Computed properties of W2IrPt (Pmmm)

The starting structure is a calculated one from the Alexandria database (agm003181681).

How was it computed?
Structure relaxed by r2SCAN in our DFT code. Relaxed separately: PBEsol (our DFT code).

Computing times, on virtual CPUs of a shared AMD EPYC server
Method | k-points | One run
r2SCAN (our DFT code) | 13×9×7 | 36 s on 1 CPU
PBEsol (our DFT code) | 13×9×7 | 24 s on 1 CPU
r2SCAN+rVV10 (our DFT code) | 13×9×7 | 27 s on 1 CPU
TM (VASP) | 13×9×7 | not given
HSE06 (our DFT code) | 11×7×6 | 62 s on 2 CPUs
One run is the wall time to compute the 4-atom cell from scratch, at fixed geometry with those k-points, plus any analysis of its bands, orbitals and charges, which differs between methods.

The plasma energy is the unscreened one, from the bands' slopes on the Fermi surface, which was sampled on a fine grid of its own, and not on the k-mesh. It is not the plasmon's energy, which is shifted by transitions between bands. Among metals that have been measured, Drude fits to optical data mostly come within 10% of such values for simple and noble metals. They are up to about 40% lower for transition metals and their compounds, and lower still for strongly correlated ones. The mean over directions is a root mean square. Spin-orbit coupling can matter with Ir, Pt and W: in tests on metals with 5d elements, it lowered the plasma energy by 5% typically and 17% at most. The resistivity is only the part that phonons cause in a perfect, ordered crystal, by the Boltzmann equation with harmonic phonons and no thermal expansion. In tests, half of 74 compounds measured 1.1 to 2 times r2SCAN's value, or 1.2 to 2.1 times PBEsol's, in part from their defects. A quarter measured more, carbides often several times as much, and a few about a third less than was computed. Spin-orbit coupling is left out, and can matter with Ir or Pt or W: in tests with Ta, W, Re, Ir and Pt, leaving it out put the resistivity 4 to 36% low. The mean over directions is the inverse of the mean conductivity, and is near a polycrystal's value.

Where are the atoms?
The crystal is orthorhombic (Pmmm). Its primitive cell in extended XYZ format, in Å:
4
Lattice="2.7344 0 0 0 4.0241 0 0 0 5.4789" pbc="T T T"
W 0 0 1.325
W 0 0 4.154
Ir 1.367 2.012 0
Pt 1.367 2.012 2.739

What does the calculation predict?
Method | Formation energy (eV/atom) | Volume per atom (Å³) | Resistivity from phonons at 300 K (mean over directions), in μΩ cm | Drude plasma energy (mean over directions), in eV
r2SCAN | −0.245 | 15.07 | 19.8 | 5.85
PBEsol | −0.267 | 14.89 | 17.8 | 5.83

It has no band gap in r2SCAN. It has none in HSE06 either.

What is known of its stability?
At 0 K, r2SCAN finds no imaginary vibration in a supercell of 120 atoms.